Relaxed structures from a DFT study of a vacancy on B's site in BP (F-43m)

They can include metastable forms, forms that only their symmetry keeps from distorting, and reference structures, such as a clean host or a free molecule. Many lattices were held, and may come from another functional.

A supercell with the defect (31 B and 32 P atoms, charge -3), relaxed in r2SCAN:
63
Lattice="0 9.0641 0 -9.0641 0 0 0 0 9.0641" pbc="T T T"
B -4.533 -0.001 -0.001
B -6.807 2.257 0.028
B -4.533 4.531 -0.001
B -0.001 4.531 -0.001
B -2.259 6.806 0.028
P -7.969 1.095 1.095
P -3.385 1.128 1.129
P -5.668 3.397 1.119
P -1.13 3.384 1.129
P -7.936 5.679 1.129
P -3.398 5.666 1.119
P -5.68 7.934 1.129
P -1.097 7.967 1.095
B -6.807 0.028 2.257
B -9.037 2.257 2.257
B -4.534 2.259 2.259
B -6.805 4.53 2.259
B -2.261 4.532 2.259
B -4.532 6.804 2.259
B -0.029 6.806 2.257
B -2.259 9.035 2.257
P -5.668 1.119 3.397
P -1.13 1.128 3.384
P -7.945 3.397 3.397
P -3.396 3.394 3.394
P -5.67 5.668 3.394
P -1.121 5.666 3.397
P -7.936 7.934 3.384
P -3.398 7.944 3.397
B -4.533 -0.001 4.531
B -0.001 -0.001 4.531
B -6.805 2.259 4.53
B -2.261 2.259 4.532
B -4.533 4.531 4.531
B -0.001 4.531 4.531
B -6.805 6.804 4.532
B -2.261 6.804 4.53
P -7.936 1.128 5.679
P -3.398 1.119 5.666
P -5.67 3.394 5.668
P -1.121 3.397 5.666
P -7.945 5.666 5.666
P -3.396 5.668 5.668
P -5.668 7.944 5.666
P -1.13 7.934 5.679
B -2.259 0.028 6.806
B -4.532 2.259 6.804
B -0.029 2.257 6.806
B -6.805 4.532 6.804
B -2.261 4.53 6.804
B -9.037 6.806 6.806
B -4.534 6.804 6.804
B -6.807 9.035 6.806
P -5.68 1.128 7.934
P -7.936 3.384 7.934
P -3.398 3.397 7.944
P -5.668 5.666 7.944
P -1.13 5.679 7.934
P -3.386 7.934 7.934
P -1.097 1.095 7.967
P -7.969 7.967 7.967
B -2.259 2.257 9.035
B -6.807 6.806 9.035

A supercell with the defect (107 B and 108 P atoms, charge -3), relaxed in r2SCAN:
215
Lattice="0 13.5962 0 -13.5962 0 0 0 0 13.5962" pbc="T T T"
B -9.073 0 0
B -4.523 0 0
B -11.337 2.259 0.027
B -6.798 2.264 0
B -9.059 4.537 0.007
B 0 4.523 0
B -11.332 6.798 0
B -6.798 6.798 0
B -2.264 6.798 0
B -4.537 9.059 0.007
B 0 9.073 0
B -6.798 11.332 0
B -2.259 11.337 0.027
P -12.495 1.102 1.102
P -7.936 1.131 1.132
P -3.38 1.128 1.129
P -10.2 3.396 1.122
P -5.662 3.397 1.131
P -1.129 3.379 1.129
P -12.465 5.66 1.132
P -7.929 5.667 1.13
P -3.398 5.662 1.131
P -10.199 7.934 1.131
P -5.668 7.929 1.13
P -1.132 7.935 1.132
P -12.468 10.216 1.129
P -7.934 10.198 1.131
P -3.396 10.2 1.122
P -10.217 12.467 1.129
P -5.661 12.465 1.132
P -1.102 12.494 1.102
B -11.337 0.027 2.259
B -6.798 0 2.264
B -13.569 2.259 2.259
B -9.069 2.265 2.265
B -4.526 2.259 2.258
B -11.331 4.528 2.265
B -6.798 4.531 2.264
B -2.258 4.526 2.258
B -9.066 6.798 2.264
B -4.53 6.798 2.264
B 0 6.798 2.264
B -11.337 9.071 2.258
B -6.798 9.066 2.264
B -2.265 9.069 2.265
B -9.07 11.338 2.258
B -4.527 11.331 2.265
B -0.027 11.337 2.259
B -2.259 13.569 2.259
P -10.2 1.122 3.396
P -5.662 1.131 3.398
P -1.129 1.128 3.38
P -12.474 3.396 3.396
P -7.934 3.395 3.396
P -3.394 3.394 3.394
P -10.201 5.662 3.396
P -5.664 5.663 3.397
P -1.131 5.662 3.398
P -12.465 7.934 3.398
P -7.933 7.933 3.397
P -3.396 7.934 3.396
P -10.203 10.202 3.394
P -5.662 10.2 3.396
P -1.122 10.2 3.396
P -12.468 12.467 3.38
P -7.934 12.465 3.398
P -3.396 12.474 3.396
B -9.059 0.007 4.537
B 0 0 4.523
B -11.331 2.265 4.527
B -6.798 2.264 4.53
B -2.258 2.259 4.526
B -13.589 4.537 4.537
B -9.065 4.531 4.53
B -4.529 4.529 4.529
B -11.332 6.798 4.53
B -6.798 6.798 4.53
B -2.264 6.798 4.53
B -9.067 9.067 4.529
B -4.53 9.066 4.53
B -0.007 9.059 4.537
B -11.337 11.338 4.526
B -6.798 11.332 4.53
B -2.265 11.331 4.527
B -4.537 13.589 4.537
P -12.465 1.131 5.661
P -7.929 1.13 5.668
P -3.398 1.131 5.662
P -10.201 3.395 5.662
P -5.664 3.397 5.664
P -1.131 3.397 5.662
P -12.466 5.667 5.668
P -7.932 5.664 5.664
P -3.397 5.663 5.664
P -10.2 7.933 5.664
P -5.664 7.932 5.664
P -1.13 7.929 5.668
P -12.465 10.198 5.662
P -7.933 10.199 5.664
P -3.396 10.2 5.662
P -10.199 12.465 5.662
P -5.668 12.466 5.668
P -1.132 12.465 5.661
B -11.332 0 6.798
B -6.798 0 6.798
B -2.264 0 6.798
B -9.066 2.264 6.798
B -4.53 2.264 6.798
B 0 2.264 6.798
B -11.332 4.531 6.798
B -6.798 4.531 6.798
B -2.264 4.531 6.798
B -9.065 6.798 6.798
B -4.53 6.798 6.798
B 0 6.798 6.798
B -11.332 9.066 6.798
B -6.798 9.066 6.798
B -2.264 9.066 6.798
B -9.066 11.332 6.798
B -4.53 11.332 6.798
B 0 11.332 6.798
P -10.199 1.131 7.934
P -5.668 1.13 7.929
P -1.132 1.131 7.936
P -12.465 3.397 7.934
P -7.933 3.397 7.933
P -3.396 3.395 7.934
P -10.2 5.663 7.933
P -5.664 5.664 7.932
P -1.13 5.667 7.929
P -12.466 7.929 7.929
P -7.932 7.932 7.932
P -3.397 7.933 7.933
P -10.201 10.2 7.934
P -5.664 10.199 7.933
P -1.131 10.198 7.934
P -12.465 12.465 7.936
P -7.929 12.466 7.929
P -3.398 12.465 7.934
B -4.537 0.007 9.059
B 0 0 9.073
B -11.337 2.259 9.07
B -6.798 2.264 9.066
B -2.265 2.265 9.069
B -9.067 4.529 9.067
B -4.53 4.531 9.066
B -0.007 4.537 9.059
B -11.332 6.798 9.066
B -6.798 6.798 9.065
B -2.264 6.798 9.066
B -13.589 9.059 9.059
B -9.065 9.066 9.066
B -4.529 9.067 9.067
B -11.331 11.331 9.069
B -6.798 11.332 9.066
B -2.258 11.338 9.07
B -9.059 13.589 9.059
P -12.468 1.128 10.217
P -7.934 1.131 10.199
P -3.396 1.122 10.2
P -10.203 3.394 10.203
P -5.662 3.395 10.201
P -1.122 3.396 10.2
P -12.465 5.662 10.199
P -7.933 5.663 10.2
P -3.396 5.662 10.201
P -10.201 7.934 10.201
P -5.664 7.933 10.2
P -1.131 7.934 10.199
P -12.474 10.2 10.2
P -7.934 10.2 10.201
P -3.394 10.202 10.203
P -10.2 12.474 10.2
P -5.662 12.465 10.199
P -1.129 12.467 10.217
B -6.798 0 11.332
B -2.259 0.027 11.337
B -9.07 2.259 11.337
B -4.527 2.265 11.331
B -0.027 2.259 11.337
B -11.337 4.526 11.337
B -6.798 4.531 11.332
B -2.265 4.528 11.331
B -9.066 6.798 11.332
B -4.53 6.798 11.332
B 0 6.798 11.332
B -11.331 9.069 11.331
B -6.798 9.066 11.332
B -2.258 9.071 11.337
B -13.569 11.337 11.337
B -9.069 11.331 11.331
B -4.526 11.338 11.337
B -11.337 13.569 11.337
P -10.217 1.128 12.468
P -5.661 1.131 12.465
P -1.102 1.102 12.495
P -12.468 3.379 12.468
P -7.934 3.397 12.465
P -3.396 3.396 12.474
P -10.199 5.662 12.465
P -5.668 5.667 12.466
P -1.132 5.66 12.465
P -12.465 7.935 12.465
P -7.929 7.929 12.466
P -3.398 7.934 12.465
P -10.2 10.2 12.474
P -5.662 10.198 12.465
P -1.129 10.216 12.468
P -12.495 12.494 12.495
P -7.936 12.465 12.465
P -3.38 12.467 12.468
B -2.259 2.259 13.569
B -4.537 4.537 13.589
B -9.059 9.059 13.589
B -11.337 11.337 13.569

A supercell with the defect (31 B and 32 P atoms, charge -3), relaxed in HSE06 with r2SCAN's correction to the forces for the k-mesh:
63
Lattice="0 9.0329 0 -9.0329 0 0 0 0 9.0329" pbc="T T T"
B -6.781 2.252 0.026
B -2.249 6.784 0.026
P -7.949 1.084 1.086
P -3.374 1.124 1.126
P -5.649 3.384 1.118
P -1.127 3.371 1.127
P -3.388 5.645 1.118
P -7.909 5.659 1.126
P -5.662 7.906 1.127
P -1.09 7.943 1.09
B -6.782 0.029 2.248
B -9.003 2.251 2.248
B -0.026 6.784 2.249
B -2.249 9.007 2.249
B -4.516 2.254 2.251
B -6.779 4.517 2.251
B -2.251 4.518 2.251
B -4.515 6.782 2.251
P -5.649 1.115 3.386
P -1.126 1.124 3.374
P -7.918 3.384 3.387
P -3.385 3.382 3.385
P -5.651 5.648 3.385
P -1.118 5.645 3.388
P -7.909 7.907 3.374
P -3.388 7.915 3.388
B -9.031 0.002 4.515
B -4.515 0.002 4.515
B -6.779 2.254 4.514
B -2.251 2.254 4.516
B -9.031 4.517 4.515
B -4.515 4.518 4.515
B -6.779 6.782 4.516
B -2.251 6.782 4.515
P -3.386 1.115 5.649
P -1.118 3.384 5.649
P -7.918 5.646 5.649
P -5.649 7.915 5.649
P -7.908 1.125 5.661
P -5.651 3.382 5.651
P -3.385 5.648 5.651
P -1.127 7.906 5.662
B -2.248 0.029 6.782
B -4.514 2.254 6.779
B -0.026 2.252 6.781
B -6.779 4.519 6.779
B -2.251 4.517 6.779
B -9.004 6.785 6.782
B -4.516 6.782 6.779
B -6.781 9.007 6.781
P -5.661 1.124 7.908
P -1.086 1.084 7.949
P -7.908 3.372 7.908
P -3.386 3.384 7.918
P -5.649 5.646 7.918
P -1.126 5.659 7.909
P -7.949 7.947 7.948
P -3.374 7.907 7.909
B -4.515 0.002 9.031
B -2.248 2.251 9.004
B -9.031 4.518 9.031
B -4.515 4.517 9.031
B -6.782 6.785 9.004

A supercell with the defect (31 B and 32 P atoms, charge -3), relaxed in PBEsol with r2SCAN's correction to the forces for the k-mesh:
63
Lattice="0 9.0421 0 -9.0421 0 0 0 0 9.0421" pbc="T T T"
B -6.792 2.25 0.027
B -2.247 6.795 0.026
P -7.97 1.072 1.076
P -3.377 1.125 1.128
P -5.657 3.386 1.118
P -1.128 3.375 1.128
P -7.917 5.666 1.128
P -3.388 5.654 1.118
P -5.668 7.914 1.128
P -1.074 7.968 1.074
B -6.792 0.029 2.247
B -9.014 2.251 2.247
B -0.026 6.795 2.247
B -2.247 9.016 2.247
B -4.521 2.256 2.253
B -6.786 4.521 2.253
B -2.253 4.524 2.253
B -4.518 6.789 2.253
P -5.656 1.115 3.389
P -1.128 1.125 3.377
P -7.927 3.386 3.389
P -3.388 3.386 3.388
P -5.656 5.654 3.388
P -1.118 5.654 3.388
P -7.917 7.914 3.377
P -3.388 7.924 3.388
B -9.041 0.001 4.519
B -4.52 0.002 4.52
B -6.786 2.256 4.518
B -2.253 2.256 4.521
B -9.041 4.522 4.52
B -4.52 4.522 4.52
B -6.786 6.789 4.521
B -2.253 6.789 4.518
P -7.917 1.125 5.668
P -3.389 1.115 5.656
P -5.657 3.386 5.657
P -1.118 3.386 5.657
P -7.927 5.654 5.656
P -3.388 5.654 5.656
P -5.657 7.924 5.657
P -1.128 7.914 5.668
B -2.247 0.029 6.792
B -0.027 2.25 6.792
B -4.518 2.256 6.786
B -6.786 4.524 6.786
B -2.253 4.521 6.786
B -9.014 6.795 6.792
B -4.521 6.789 6.786
B -6.792 9.015 6.792
P -5.668 1.125 7.917
P -7.917 3.374 7.917
P -3.389 3.386 7.927
P -5.656 5.654 7.927
P -1.128 5.665 7.917
P -3.377 7.914 7.917
P -1.076 1.072 7.97
P -7.97 7.966 7.97
B -4.519 0.001 9.041
B -2.247 2.251 9.014
B -9.041 4.523 9.041
B -4.52 4.522 9.041
B -6.792 6.795 9.014
